Relaxed structures: MgInAlO4

A uniaxial stress strained MgInAlO4 along [0001]. Positive strain is tensile. Indices refer to the conventional cell of the ordered crystal (R3m). The atoms and the rest of the lattice relaxed, so that the only stress is the imposed one.

MgInAlO4 (R3m), +0.5% uniaxial strain along [0001], relaxed in PBEsol (VASP):
{"group": "R3m", "cell": {"a": 3.28, "c": 25.297}, "sites": [["Al", "3a", 0, 0, 0.788], ["In", "3a", 0, 0, 0.0036], ["Mg", "3a", 0, 0, 0.2154], ["O", "3a", 0, 0, 0.1228], ["O", "3a", 0, 0, 0.2942], ["O", "3a", 0, 0, 0.7143], ["O", "3a", 0, 0, 0.8618]]}

MgInAlO4 (R3m), +1% uniaxial strain along [0001], relaxed in PBEsol (VASP):
{"group": "R3m", "cell": {"a": 3.275, "c": 25.423}, "sites": [["Al", "3a", 0, 0, 0.788], ["In", "3a", 0, 0, 0.0037], ["Mg", "3a", 0, 0, 0.2155], ["O", "3a", 0, 0, 0.1227], ["O", "3a", 0, 0, 0.2942], ["O", "3a", 0, 0, 0.7143], ["O", "3a", 0, 0, 0.8616]]}

MgInAlO4 (R3m), +1.5% uniaxial strain along [0001], relaxed in PBEsol (VASP):
{"group": "R3m", "cell": {"a": 3.271, "c": 25.549}, "sites": [["Al", "3a", 0, 0, 0.7879], ["In", "3a", 0, 0, 0.0038], ["Mg", "3a", 0, 0, 0.2157], ["O", "3a", 0, 0, 0.1226], ["O", "3a", 0, 0, 0.2941], ["O", "3a", 0, 0, 0.7144], ["O", "3a", 0, 0, 0.8614]]}

MgInAlO4 (R3m), +1.5% uniaxial strain along [0001], other dimensions held, relaxed in PBEsol (VASP):
{"group": "R3m", "cell": {"a": 3.285, "c": 25.549}, "sites": [["Al", "3a", 0, 0, 0.7879], ["In", "3a", 0, 0, 0.0038], ["Mg", "3a", 0, 0, 0.2155], ["O", "3a", 0, 0, 0.1226], ["O", "3a", 0, 0, 0.2943], ["O", "3a", 0, 0, 0.7144], ["O", "3a", 0, 0, 0.8615]]}
